Relaxed structures: Sc3Rh7P4

One point defect at a time was put into Sc3Rh7P4: P vacancy (5-fold site); Sc vacancy (14-fold site); Rh vacancy (site 2 of 4). The perfect cell has 28 atoms. Its lattice was held, and the atoms relaxed.

Sc3Rh7P4 (C2/m), relaxed in r2SCAN:
{"group": "C2/m", "cell": {"a": 14.488, "b": 3.843, "c": 8.852, "beta": 123.74}, "sites": [["P", "4i", 0.1092, 0, 0.8281], ["P", "4i", 0.1687, 0.5, 0.2728], ["Rh", "2c", 0, 0, 0.5], ["Rh", "4i", 0.0068, 0.5, 0.2712], ["Rh", "4i", 0.1684, 0, 0.4212], ["Rh", "4i", 0.1998, 0.5, 0.049], ["Sc", "2a", 0, 0, 0], ["Sc", "4i", 0.1682, 0.5, 0.6641]]}

Sc3Rh7P4 (C2/m), relaxed in PBEsol:
{"group": "C2/m", "cell": {"a": 14.395, "b": 3.816, "c": 8.792, "beta": 123.65}, "sites": [["P", "4i", 0.1094, 0, 0.8288], ["P", "4i", 0.1688, 0.5, 0.2722], ["Rh", "2c", 0, 0, 0.5], ["Rh", "4i", 0.0076, 0.5, 0.2739], ["Rh", "4i", 0.1679, 0, 0.4232], ["Rh", "4i", 0.198, 0.5, 0.0448], ["Sc", "2a", 0, 0, 0], ["Sc", "4i", 0.1695, 0.5, 0.6663]]}

A neutral P vacancy (5-fold site) in Sc3Rh7P4 (C2/m), 28-atom cell, relaxed in r2SCAN:
27
Lattice="-7.244 1.9216 0.0092 0 7.6864 0 -2.3366 -1.9216 -7.3582" pbc="T T T"
Sc -9.521 7.66 -7.31
Rh -6.956 1.88 -6.962
Rh -6.958 5.801 -6.964
P -4.766 1.934 -6.146
P -4.757 5.752 -6.112
Rh -3.592 0.019 -5.402
Rh -3.583 3.826 -5.393
P -8.479 1.91 -5.287
P -8.48 5.777 -5.289
Sc -6.405 7.691 -4.856
Sc -6.457 3.837 -4.821
Rh -2.008 1.92 -4.271
Rh -1.988 5.767 -4.315
Rh -4.771 1.944 -3.671
Rh -4.758 5.744 -3.669
Rh -7.618 1.883 -3.073
Rh -7.606 5.797 -3.084
Sc -3.167 7.643 -2.486
Sc -3.091 3.907 -2.446
P -1.056 1.916 -2.069
Rh -5.98 3.845 -1.978
Rh -6.023 7.683 -1.994
P -4.817 1.908 -1.295
P -4.831 5.777 -1.268
Rh -2.634 1.905 -0.423
Rh -2.756 5.769 -0.295
Sc -7.208 5.801 0.003

A neutral P vacancy (5-fold site) in Sc3Rh7P4 (C2/m), 28-atom cell, relaxed in PBEsol:
27
Lattice="-7.1973 1.9078 0.0026 0 7.6313 0 -2.3282 -1.9078 -7.318" pbc="T T T"
Sc -9.487 3.841 -7.314
Sc -9.466 7.614 -7.269
Rh -6.915 1.88 -6.961
Rh -6.92 5.748 -6.964
P -4.74 1.921 -6.116
P -4.733 5.71 -6.086
Rh -3.576 0.018 -5.355
P -8.425 1.898 -5.269
Rh -3.57 3.799 -5.345
P -8.427 5.734 -5.272
Sc -6.377 7.635 -4.851
Sc -6.423 3.812 -4.817
Rh -1.99 5.725 -4.274
Rh -2.012 1.906 -4.232
Rh -4.751 1.927 -3.656
Rh -4.737 5.706 -3.653
Rh -7.557 1.866 -3.068
Rh -7.547 5.759 -3.08
Sc -3.147 7.592 -2.462
Sc -3.078 3.871 -2.427
P -1.057 1.903 -2.047
Rh -5.943 3.818 -1.991
Rh -5.989 7.627 -2.005
P -4.793 1.894 -1.281
P -4.797 5.735 -1.252
Rh -2.62 1.894 -0.388
Rh -2.703 5.73 -0.304

A neutral Sc vacancy (14-fold site) in Sc3Rh7P4 (C2/m), 28-atom cell, relaxed in r2SCAN:
27
Lattice="-7.244 1.9216 0.0092 0 7.6864 0 -2.3366 -1.9216 -7.3582" pbc="T T T"
Rh -6.933 1.92 -6.979
Rh -6.908 5.765 -6.976
P -4.789 1.892 -6.046
P -4.785 5.798 -6.03
Rh -3.564 0.003 -5.379
Rh -3.568 3.844 -5.378
P -8.49 1.912 -5.336
P -8.453 5.778 -5.327
Sc -6.398 3.837 -4.866
Rh -1.959 1.926 -4.282
Rh -1.925 5.763 -4.282
Rh -4.801 1.905 -3.678
Rh -4.809 5.785 -3.672
Rh -7.596 1.914 -3.111
Rh -7.584 5.773 -3.119
Sc -3.164 -0.013 -2.482
Sc -3.211 3.859 -2.526
P -1.089 1.929 -2.056
Rh -6.002 3.843 -1.989
P -1.101 5.756 -2.028
Rh -6.011 7.682 -1.944
P -4.811 1.918 -1.245
P -4.823 5.764 -1.172
Rh -2.629 1.928 -0.381
Rh -2.64 5.753 -0.355
Sc -0.041 3.862 0.001
Sc -0.034 7.671 -0.004

A neutral Sc vacancy (14-fold site) in Sc3Rh7P4 (C2/m), 28-atom cell, relaxed in PBEsol:
27
Lattice="-7.1973 1.9078 0.0026 0 7.6313 0 -2.3282 -1.9078 -7.318" pbc="T T T"
Sc -2.359 1.923 -7.313
Rh -6.897 1.907 -6.975
Rh -6.878 5.723 -6.975
P -4.766 1.877 -6.023
P -4.763 5.756 -6.012
Rh -3.55 0.002 -5.331
P -8.433 1.893 -5.318
Rh -3.556 3.816 -5.329
P -8.402 5.741 -5.311
Sc -6.369 3.811 -4.857
Rh -1.966 1.913 -4.245
Rh -1.945 5.721 -4.239
Rh -4.77 1.891 -3.659
Rh -4.773 5.742 -3.653
Rh -7.537 1.898 -3.114
Rh -7.526 5.733 -3.119
Sc -3.137 -0.009 -2.457
Sc -3.178 3.826 -2.494
P -1.085 1.915 -2.038
Rh -5.961 3.815 -2.006
P -1.099 5.716 -2.009
Rh -5.968 7.63 -1.968
P -4.785 1.906 -1.234
P -4.796 5.722 -1.182
Rh -2.61 1.913 -0.353
Rh -2.624 5.714 -0.327
Sc -0.035 7.617 -0.005

A neutral Rh vacancy (site 2 of 4) in Sc3Rh7P4 (C2/m), 28-atom cell, relaxed in r2SCAN:
27
Lattice="-7.244 1.9216 0.0092 0 7.6864 0 -2.3366 -1.9216 -7.3582" pbc="T T T"
Sc -9.538 3.844 -7.303
Sc -9.486 7.678 -7.232
Rh -6.931 1.919 -6.993
Rh -6.911 5.765 -6.996
P -4.767 1.916 -6.112
P -4.759 5.768 -6.054
Rh -3.591 0.016 -5.36
Rh -3.587 3.823 -5.361
P -8.521 1.836 -5.292
P -8.513 5.853 -5.301
Sc -6.47 3.831 -4.92
Sc -6.495 7.7 -4.878
Rh -1.958 1.921 -4.24
Rh -4.796 1.919 -3.693
Rh -4.85 5.761 -3.695
Rh -7.628 1.896 -3.08
Rh -7.628 5.798 -3.098
Sc -3.126 -0.05 -2.551
Sc -3.13 3.897 -2.547
P -1.099 1.926 -2.012
Rh -6.009 3.846 -1.994
P -1.041 5.765 -1.965
Rh -5.991 7.688 -2.002
P -4.8 1.929 -1.295
P -4.813 5.761 -1.253
Rh -2.655 1.919 -0.384
Rh -2.636 5.765 -0.383

A neutral Rh vacancy (site 2 of 4) in Sc3Rh7P4 (C2/m), 28-atom cell, relaxed in PBEsol:
27
Lattice="-7.1973 1.9078 0.0026 0 7.6313 0 -2.3282 -1.9078 -7.318" pbc="T T T"
Sc -9.484 3.816 -7.273
Sc -9.446 7.626 -7.218
Rh -6.897 1.904 -6.988
Rh -6.885 5.725 -6.989
P -4.738 1.904 -6.082
P -4.737 5.727 -6.032
Rh -3.568 0.014 -5.316
P -8.466 1.815 -5.273
Rh -3.563 3.8 -5.316
P -8.461 5.818 -5.278
Sc -6.44 3.804 -4.906
Sc -6.452 7.643 -4.873
Rh -1.966 1.906 -4.207
Rh -4.766 1.907 -3.673
Rh -4.824 5.719 -3.678
Rh -7.564 1.884 -3.081
Rh -7.564 5.753 -3.097
Sc -3.107 3.87 -2.512
Sc -3.104 7.579 -2.519
P -1.099 1.911 -1.998
Rh -5.973 3.817 -2.003
P -1.047 5.724 -1.959
Rh -5.954 7.633 -2.011
P -4.77 1.914 -1.282
P -4.785 5.72 -1.246
Rh -2.634 1.902 -0.352
Rh -2.618 5.727 -0.347
